Relaxed structures: Na3MoCl6

One point defect at a time was put into Na3MoCl6: Na vacancy (site 1 of 2); Na vacancy (site 2 of 2); Cl vacancy. The perfect cell has 40 atoms. Its lattice was held, and the atoms relaxed.

Na3MoCl6 (P-31c), spin-polarized, relaxed in r2SCAN:
{"group": "P-31c", "cell": {"a": 6.848, "c": 12.278}, "sites": [["Cl", "12i", 0.049, 0.3704, 0.1315], ["Mo", "2c", "1/3", "2/3", 0.25], ["Na", "2a", 0, 0, 0.25], ["Na", "4f", "1/3", "2/3", 0.5379]]}

Na3MoCl6 (P-31c), spin-polarized, relaxed in PBEsol:
{"group": "P-31c", "cell": {"a": 6.856, "c": 12.155}, "sites": [["Cl", "12i", 0.0528, 0.3739, 0.632], ["Mo", "2d", "1/3", "2/3", 0.75], ["Na", "2a", 0, 0, 0.25], ["Na", "4f", "1/3", "2/3", 0.0402]]}

Na3MoCl6 (P-31c), spin-polarized, relaxed in r2SCAN+rVV10:
{"group": "P-31c", "cell": {"a": 6.784, "c": 12.162}, "sites": [["Cl", "12i", 0.0473, 0.3675, 0.6305], ["Mo", "2d", "1/3", "2/3", 0.75], ["Na", "2a", 0, 0, 0.25], ["Na", "4f", "1/3", "2/3", 0.0377]]}

A neutral Na vacancy (site 1 of 2) in Na3MoCl6 (P-31c), 40-atom cell, spin-polarized, relaxed in r2SCAN:
{"group": "P312", "cell": {"a": 6.848, "c": 24.557}, "sites": [["Cl", "6l", 0.0489, 0.3707, 0.4406], ["Cl", "6l", 0.0539, 0.377, 0.943], ["Cl", "6l", 0.3711, 0.049, 0.6922], ["Cl", "6l", 0.3712, 0.05, 0.1892], ["Mo", "1c", "1/3", "2/3", 0], ["Mo", "1d", "1/3", "2/3", 0.5], ["Mo", "2i", "2/3", "1/3", 0.2483], ["Na", "1b", 0, 0, 0.5], ["Na", "2g", 0, 0, 0.2482], ["Na", "2h", "1/3", "2/3", 0.1418], ["Na", "2h", "1/3", "2/3", 0.3555], ["Na", "2i", "2/3", "1/3", 0.1022], ["Na", "2i", "2/3", "1/3", 0.3929]]}

A neutral Na vacancy (site 1 of 2) in Na3MoCl6 (P-31c), 40-atom cell, spin-polarized, relaxed in PBEsol:
{"group": "P312", "cell": {"a": 6.856, "c": 24.309}, "sites": [["Cl", "6l", 0.0528, 0.3743, 0.4409], ["Cl", "6l", 0.0569, 0.3789, 0.9429], ["Cl", "6l", 0.3743, 0.0534, 0.6922], ["Cl", "6l", 0.3755, 0.0535, 0.1898], ["Mo", "1c", "1/3", "2/3", 0], ["Mo", "1d", "1/3", "2/3", 0.5], ["Mo", "2i", "2/3", "1/3", 0.2484], ["Na", "1b", 0, 0, 0.5], ["Na", "2g", 0, 0, 0.2478], ["Na", "2h", "1/3", "2/3", 0.1423], ["Na", "2h", "1/3", "2/3", 0.3542], ["Na", "2i", "2/3", "1/3", 0.1], ["Na", "2i", "2/3", "1/3", 0.3942]]}

A neutral Na vacancy (site 1 of 2) in Na3MoCl6 (P-31c), 40-atom cell, spin-polarized, relaxed in r2SCAN+rVV10:
{"group": "P312", "cell": {"a": 6.784, "c": 24.325}, "sites": [["Cl", "6l", 0.0472, 0.368, 0.4401], ["Cl", "6l", 0.0528, 0.3718, 0.9428], ["Cl", "6l", 0.3683, 0.0473, 0.6919], ["Cl", "6l", 0.3685, 0.0485, 0.1885], ["Mo", "1c", "1/3", "2/3", 0], ["Mo", "1d", "1/3", "2/3", 0.5], ["Mo", "2i", "2/3", "1/3", 0.248], ["Na", "1b", 0, 0, 0.5], ["Na", "2g", 0, 0, 0.2481], ["Na", "2h", "1/3", "2/3", 0.1416], ["Na", "2h", "1/3", "2/3", 0.3556], ["Na", "2i", "2/3", "1/3", 0.1019], ["Na", "2i", "2/3", "1/3", 0.3927]]}

A neutral Na vacancy (site 2 of 2) in Na3MoCl6 (P-31c), 40-atom cell, spin-polarized, relaxed in r2SCAN:
39
Lattice="6.8484 0 0 -3.4242 5.9309 0 0 0 24.5568" pbc="T T T"
Na 3.424 1.977 0.508
Cl -0.914 2.216 1.625
Cl 1.962 4.032 1.625
Cl -1.048 5.615 1.625
Na 0 0 3.089
Mo 0 3.954 3.128
Cl 0.969 2.208 4.46
Cl -1.996 3.988 4.46
Cl 1.027 5.666 4.46
Na 3.424 1.977 5.744
Cl 2.492 0.252 7.84
Cl 5.384 2.032 7.84
Cl 2.397 3.647 7.84
Na 0 0 9.07
Mo 3.424 1.977 9.203
Cl 4.536 0.345 10.683
Cl 1.455 1.83 10.683
Cl 4.282 3.756 10.683
Na 0 3.954 11.716
Na 3.424 1.977 12.76
Cl -0.918 2.197 13.864
Cl 1.981 4.038 13.864
Cl -1.063 5.627 13.864
Na 0 0 15.327
Mo 0 3.954 15.32
Cl 0.941 2.201 16.781
Cl -1.988 4.015 16.781
Cl 1.048 5.645 16.781
Na 3.424 1.977 17.953
Na 0 3.954 18.86
Cl 2.377 0.286 20.041
Cl 5.412 1.916 20.041
Cl 2.483 3.729 20.041
Na 0 0 21.488
Mo 3.424 1.977 21.499
Cl 4.486 0.298 22.956
Cl 1.439 1.897 22.956
Cl 4.347 3.736 22.956
Na 0 3.954 24.087

A neutral Na vacancy (site 2 of 2) in Na3MoCl6 (P-31c), 40-atom cell, spin-polarized, relaxed in PBEsol:
39
Lattice="6.8562 0 0 -3.4281 5.9376 0 0 0 24.3092" pbc="T T T"
Na 3.428 1.979 0.545
Cl -0.889 2.227 1.597
Cl 1.944 4.054 1.597
Cl -1.055 5.594 1.597
Na 0 0 3.071
Mo 0 3.958 3.073
Cl 0.969 2.237 4.398
Cl -1.975 3.979 4.398
Cl 1.006 5.659 4.398
Na 3.428 1.979 5.688
Cl 2.539 0.249 7.798
Cl 5.371 2.075 7.798
Cl 2.374 3.615 7.798
Na 0 0 8.948
Mo 3.428 1.979 9.146
Cl 4.558 0.382 10.601
Cl 1.48 1.799 10.601
Cl 4.246 3.756 10.601
Na 0 3.958 11.527
Na 3.428 1.979 12.684
Cl -0.895 2.218 13.722
Cl 1.955 4.053 13.722
Cl -1.059 5.604 13.722
Na 0 0 15.168
Mo 0 3.958 15.155
Cl 0.934 2.228 16.596
Cl -1.966 4.015 16.596
Cl 1.032 5.633 16.596
Na 3.428 1.979 17.75
Na 0 3.958 18.691
Cl 2.392 0.308 19.842
Cl 5.394 1.917 19.842
Cl 2.499 3.713 19.842
Na 0 0 21.272
Mo 3.428 1.979 21.281
Cl 4.48 0.323 22.715
Cl 1.467 1.896 22.715
Cl 4.337 3.719 22.715
Na 0 3.958 23.812

A neutral Na vacancy (site 2 of 2) in Na3MoCl6 (P-31c), 40-atom cell, spin-polarized, relaxed in r2SCAN+rVV10:
39
Lattice="6.7836 0 0 -3.3918 5.8748 0 0 0 24.3246" pbc="T T T"
Na 3.392 1.958 0.51
Cl -0.922 2.186 1.639
Cl 1.959 3.984 1.639
Cl -1.038 5.58 1.639
Na 0 0 3.077
Mo 0 3.917 3.144
Cl 0.94 2.164 4.481
Cl -1.988 3.979 4.481
Cl 1.048 5.607 4.481
Na 3.392 1.958 5.683
Cl 2.504 0.206 7.741
Cl 5.353 2.065 7.741
Cl 2.318 3.603 7.741
Na 0 0 8.911
Mo 3.392 1.958 9.098
Cl 4.531 0.348 10.572
Cl 1.427 1.777 10.572
Cl 4.217 3.75 10.572
Na 0 3.917 11.56
Na 3.392 1.958 12.623
Cl -0.905 2.16 13.697
Cl 1.973 4.011 13.697
Cl -1.069 5.578 13.697
Na 0 0 15.166
Mo 0 3.917 15.153
Cl 0.939 2.167 16.615
Cl -1.985 3.978 16.615
Cl 1.046 5.604 16.615
Na 3.392 1.958 17.788
Na 0 3.917 18.667
Cl 2.344 0.272 19.846
Cl 5.376 1.894 19.846
Cl 2.456 3.708 19.846
Na 0 0 21.291
Mo 3.392 1.958 21.304
Cl 4.455 0.284 22.761
Cl 1.41 1.875 22.761
Cl 4.31 3.716 22.761
Na 0 3.917 23.894

A neutral Cl vacancy in Na3MoCl6 (P-31c), 40-atom cell, spin-polarized, relaxed in r2SCAN:
39
Lattice="6.8484 0 0 -3.4242 5.9309 0 0 0 24.5568" pbc="T T T"
Na 3.276 1.924 0.526
Cl 1.948 4.07 1.466
Cl -1.21 5.514 1.48
Mo -0.022 3.903 2.968
Na 3.423 5.77 3.246
Cl 1.009 2.131 4.346
Cl -1.995 3.837 4.449
Cl 1.11 5.73 4.594
Na 3.403 1.924 5.735
Na 0.027 3.948 6.476
Cl 2.408 0.245 7.803
Cl 5.431 1.96 7.805
Cl 2.459 3.698 7.773
Mo 3.43 1.971 9.236
Na 3.42 5.925 9.178
Cl 4.511 0.306 10.703
Cl 1.437 1.873 10.694
Cl 4.326 3.75 10.695
Na -0.001 3.952 11.776
Na 3.425 1.983 12.74
Cl -0.938 2.213 13.916
Cl 1.988 4.024 13.911
Cl -1.045 5.649 13.909
Na 0.005 0.011 15.334
Mo 0.004 3.965 15.359
Cl 0.932 2.204 16.827
Cl -1.985 4.05 16.826
Cl 1.069 5.655 16.818
Na 3.433 1.993 17.946
Na 0.011 3.98 18.856
Cl 2.419 0.305 20.077
Cl 5.426 1.969 20.072
Cl 2.485 3.759 20.058
Na 0.017 0.023 21.469
Mo 3.438 2.025 21.518
Cl 1.418 1.925 22.944
Cl 4.543 0.4 23.008
Cl 4.334 3.77 23.002
Na 0.035 4.068 23.975

A neutral Cl vacancy in Na3MoCl6 (P-31c), 40-atom cell, spin-polarized, relaxed in PBEsol:
39
Lattice="6.8562 0 0 -3.4281 5.9376 0 0 0 24.3092" pbc="T T T"
Na 3.276 1.928 0.557
Cl 1.933 4.096 1.448
Cl -1.197 5.503 1.468
Mo -0.004 3.936 2.93
Na 3.43 5.796 3.202
Cl 1.01 2.171 4.268
Cl -1.963 3.847 4.374
Cl 1.097 5.725 4.529
Na 3.412 1.94 5.651
Na 0.027 3.962 6.423
Cl 2.423 0.275 7.73
Cl 5.411 1.976 7.734
Cl 2.47 3.691 7.702
Na 6.85 0.004 9.082
Mo 3.431 1.982 9.145
Cl 4.505 0.337 10.588
Cl 1.462 1.877 10.579
Cl 4.311 3.743 10.583
Na -0.003 3.962 11.628
Na 3.428 1.985 12.643
Cl -0.92 2.233 13.779
Cl 1.966 4.032 13.775
Cl -1.034 5.63 13.777
Na 0.007 0.006 15.181
Mo 0.006 3.965 15.206
Cl 0.926 2.222 16.647
Cl -1.961 4.045 16.65
Cl 1.06 5.633 16.645
Na 3.44 1.986 17.75
Na 0.012 3.972 18.696
Cl 2.433 0.313 19.889
Cl 5.407 1.96 19.89
Cl 2.5 3.728 19.869
Na 0.013 0.007 21.261
Mo 3.438 2.012 21.313
Cl 1.439 1.911 22.713
Cl 4.531 0.408 22.783
Cl 4.315 3.741 22.78
Na 0.023 4.05 23.71

A neutral Cl vacancy in Na3MoCl6 (P-31c), 40-atom cell, spin-polarized, relaxed in r2SCAN+rVV10:
39
Lattice="6.7836 0 0 -3.3918 5.8748 0 0 0 24.3246" pbc="T T T"
Na 3.303 1.914 0.55
Cl 1.944 4.044 1.443
Cl -1.209 5.48 1.449
Mo -0.03 3.868 2.931
Na 3.383 5.745 3.175
Cl 0.999 2.109 4.318
Cl -2 3.819 4.406
Cl 1.098 5.69 4.537
Na 3.365 1.915 5.687
Na 0.021 3.908 6.4
Cl 2.379 0.224 7.72
Cl 5.393 1.942 7.72
Cl 2.422 3.675 7.694
Na 3.387 5.867 9.084
Mo 3.396 1.949 9.152
Cl 4.487 0.294 10.614
Cl 1.409 1.838 10.606
Cl 4.282 3.73 10.606
Na 0 3.912 11.665
Na 3.392 1.962 12.622
Cl -0.93 2.175 13.771
Cl 1.982 3.993 13.766
Cl -1.051 5.602 13.763
Na 0.003 0.01 15.191
Mo 0.002 3.927 15.213
Cl 0.925 2.166 16.677
Cl -1.984 4.016 16.676
Cl 1.069 5.612 16.668
Na 3.399 1.974 17.789
Na 0.009 3.939 18.676
Cl 2.385 0.284 19.881
Cl 5.389 1.942 19.874
Cl 2.453 3.731 19.866
Na 0.019 0.018 21.267
Mo 3.406 1.997 21.322
Cl 4.524 0.384 22.807
Cl 1.4 1.883 22.753
Cl 4.293 3.745 22.802
Na 0.036 4.013 23.745
